Relaxed structures: Mn2FePtNi2

Films of Mn2FePtNi2 with (110) faces were cut to different thicknesses. Each has the bulk's composition, and bare surfaces. The in-plane lattice was held at the bulk's, and all atoms relaxed.

Mn2FePtNi2 (P4mm), spin-polarized, relaxed in r2SCAN:
{"group": "P4mm", "cell": {"a": 2.794, "c": 9.913}, "sites": [["Fe", "1a", 0, 0, 0.982], ["Mn", "1a", 0, 0, 0.3512], ["Mn", "1a", 0, 0, 0.6672], ["Ni", "1b", 0.5, 0.5, 0.5131], ["Ni", "1b", 0.5, 0.5, 0.8244], ["Pt", "1b", 0.5, 0.5, 0.1621]]}

The (110) surface of Mn2FePtNi2 (P4mm), 3.8 Å film, spin-polarized, relaxed in r2SCAN:
12
Lattice="9.9158 0 0 0 3.9518 0 0 0 14.918" pbc="T T F"
Fe 0.162 1.976 6.292
Mn 3.112 1.976 6.378
Mn 6.689 1.976 6.366
Pt 8.501 0 6.484
Ni 1.451 0 6.649
Ni 4.875 0 6.844
Ni 4.875 1.976 8.074
Ni 1.451 1.976 8.269
Pt 8.501 1.976 8.434
Mn 3.112 0 8.54
Fe 0.162 0 8.626
Mn 6.689 0 8.552

The (110) surface of Mn2FePtNi2 (P4mm), 3.8 Å film, spin-polarized, relaxed in PBEsol:
12
Lattice="10.0224 0 0 0 3.8428 0 0 0 14.918" pbc="T T F"
Mn 3.347 1.921 6.431
Mn 6.57 1.921 6.39
Pt 8.338 0 6.504
Fe 0.121 1.921 6.584
Ni 1.725 0 6.664
Ni 4.955 0 6.678
Ni 4.955 1.921 8.24
Fe 0.121 0 8.334
Ni 1.725 1.921 8.254
Pt 8.338 1.921 8.414
Mn 3.347 0 8.487
Mn 6.57 0 8.528

The (110) surface of Mn2FePtNi2 (P4mm), 5.8 Å film, spin-polarized, relaxed in r2SCAN:
18
Lattice="9.9158 0 0 0 3.9518 0 0 0 16.8359" pbc="T T F"
Fe 0.19 1.976 6.306
Mn 6.567 1.976 6.326
Pt 8.438 0 6.441
Mn 3.209 1.976 6.385
Ni 1.549 0 6.602
Ni 4.871 0 6.637
Fe 0.128 0 8.418
Mn 3.241 0 8.418
Mn 6.537 0 8.418
Ni 1.562 1.976 8.418
Ni 4.88 1.976 8.418
Pt 8.372 1.976 8.418
Ni 1.549 0 10.234
Ni 4.871 0 10.199
Pt 8.438 0 10.394
Fe 0.19 1.976 10.53
Mn 3.209 1.976 10.451
Mn 6.567 1.976 10.51

The (110) surface of Mn2FePtNi2 (P4mm), 5.8 Å film, spin-polarized, relaxed in PBEsol:
18
Lattice="10.0224 0 0 0 3.8428 0 0 0 16.8359" pbc="T T F"
Mn 6.53 1.921 6.343
Mn 3.326 1.921 6.393
Pt 8.399 0 6.494
Ni 4.917 0 6.637
Ni 1.711 0 6.676
Fe 0.19 1.921 6.671
Fe 0.116 0 8.418
Mn 3.359 0 8.418
Mn 6.526 0 8.418
Ni 1.838 1.921 8.418
Ni 4.92 1.921 8.418
Pt 8.264 1.921 8.418
Ni 1.711 0 10.16
Ni 4.917 0 10.199
Fe 0.19 1.921 10.165
Pt 8.399 0 10.342
Mn 3.326 1.921 10.443
Mn 6.53 1.921 10.493

The (110) surface of Mn2FePtNi2 (P4mm), 7.7 Å film, spin-polarized, relaxed in r2SCAN:
24
Lattice="9.9158 0 0 0 3.9518 0 0 0 18.7539" pbc="T T F"
Mn 6.556 1.976 6.195
Mn 3.188 1.976 6.276
Ni 4.843 0 6.467
Pt 8.428 0 6.488
Fe 0.214 1.976 6.62
Ni 1.575 0 6.662
Mn 3.363 0 8.347
Mn 6.402 0 8.304
Ni 4.875 1.976 8.312
Ni 1.838 1.976 8.43
Pt 8.152 1.976 8.395
Fe 0.144 0 8.551
Fe 0.144 1.976 10.203
Ni 1.838 0 10.323
Ni 4.875 0 10.442
Pt 8.152 0 10.358
Mn 3.363 1.976 10.407
Mn 6.402 1.976 10.45
Fe 0.214 0 12.133
Ni 1.575 1.976 12.092
Ni 4.843 1.976 12.287
Pt 8.428 1.976 12.266
Mn 3.188 0 12.478
Mn 6.556 0 12.559

The (110) surface of Mn2FePtNi2 (P4mm), 7.7 Å film, spin-polarized, relaxed in PBEsol:
24
Lattice="10.0224 0 0 0 3.8428 0 0 0 18.7539" pbc="T T F"
Mn 6.567 1.921 6.296
Mn 3.265 1.921 6.359
Pt 8.453 0 6.527
Ni 4.899 0 6.58
Ni 1.67 0 6.72
Fe 0.211 1.921 6.725
Mn 6.475 0 8.348
Mn 3.393 0 8.383
Ni 4.914 1.921 8.367
Pt 8.265 1.921 8.41
Fe 0.147 0 8.54
Ni 1.853 1.921 8.462
Fe 0.147 1.921 10.214
Ni 1.853 0 10.292
Pt 8.265 0 10.344
Ni 4.914 0 10.387
Mn 3.393 1.921 10.371
Mn 6.475 1.921 10.406
Fe 0.211 0 12.029
Ni 1.67 1.921 12.034
Ni 4.899 1.921 12.174
Pt 8.453 1.921 12.227
Mn 3.265 0 12.395
Mn 6.567 0 12.457
